Relaxed structures: ScTl2InCl6

A uniaxial stress strained ScTl2InCl6 along [1-100]. Positive strain is tensile. Indices refer to the conventional cell of the ordered crystal (R3). The atoms and the rest of the lattice relaxed, so that the only stress is the imposed one.

ScTl2InCl6 (R3), -3% uniaxial strain along [1-100], relaxed in PBEsol:
10
Lattice="-2.161 3.8499 -6.2999 4.1859 0.0165 -6.2457 -2.161 -3.817 -6.2802" pbc="T T T"
In -0.121 0.048 -14.83
Tl -4.278 0.048 -12.535
Cl -0.279 -3.07 -10.496
Cl 2.585 1.42 -10.48
Cl -2.551 1.851 -10.47
Tl -0.068 -0.007 -9.569
Cl 1.513 -1.22 -7.075
Cl 0.221 1.945 -7.128
Cl -1.891 -0.776 -7.045
Sc -0.05 0.011 -5.554

ScTl2InCl6 (R3), -1.5% uniaxial strain along [1-100], relaxed in PBEsol:
10
Lattice="-2.1717 3.8179 -6.2307 4.2737 0.0087 -6.2012 -2.171 -3.7994 -6.2196" pbc="T T T"
In -0.061 0.027 -14.681
Tl -4.322 0.026 -12.408
Cl -0.258 -3.075 -10.378
Cl 2.684 1.379 -10.368
Cl -2.548 1.802 -10.366
Tl -0.035 -0.003 -9.508
Cl 1.549 -1.205 -7.023
Cl -1.859 -0.777 -7.008
Cl 0.231 1.958 -7.05
Sc -0.025 0.006 -5.498

ScTl2InCl6 (R3), +1.5% uniaxial strain along [1-100], relaxed in PBEsol:
10
Lattice="-2.1908 3.7366 -6.1074 4.4517 -0.0102 -6.1389 -2.1885 -3.7532 -6.1183" pbc="T T T"
In 0.064 -0.026 -14.439
Tl 2.245 3.718 -12.218
Cl -0.21 -3.077 -10.18
Cl 2.884 1.288 -10.191
Cl -2.545 1.684 -10.191
Tl 0.035 0.004 -9.403
Cl -1.795 -0.769 -6.951
Cl 1.618 -1.187 -6.936
Cl 0.258 1.98 -6.909
Sc 0.026 -0.006 -5.405

ScTl2InCl6 (R3), +3% uniaxial strain along [1-100], relaxed in PBEsol:
10
Lattice="-2.2004 3.6948 -6.0475 4.5428 -0.0217 -6.1125 -2.193 -3.725 -6.0687" pbc="T T T"
In 0.129 -0.052 -14.325
Tl 2.315 3.656 -12.145
Cl -0.181 -3.074 -10.084
Cl 2.987 1.242 -10.11
Cl -2.543 1.625 -10.107
Tl 0.071 0.009 -9.353
Cl 1.653 -1.178 -6.895
Cl -1.763 -0.762 -6.922
Cl 0.276 1.991 -6.84
Sc 0.053 -0.012 -5.36

ScTl2InCl6 (R3), +3% uniaxial strain along [1-100], other dimensions held, relaxed in PBEsol:
10
Lattice="-2.2465 3.7777 -6.1693 4.493 0 -6.1693 -2.2465 -3.7777 -6.1693" pbc="T T T"
Tl -0.014 -0.006 -18.454
In 0.014 -0.009 -14.54
Cl -0.277 -3.099 -10.277
Cl 2.893 1.31 -10.277
Cl -2.621 1.715 -10.317
Tl -0.01 0.013 -9.437
Cl 1.604 -1.17 -6.999
Cl -1.833 -0.757 -7.002
Cl 0.236 2 -6.961
Sc 0.007 0.003 -5.452
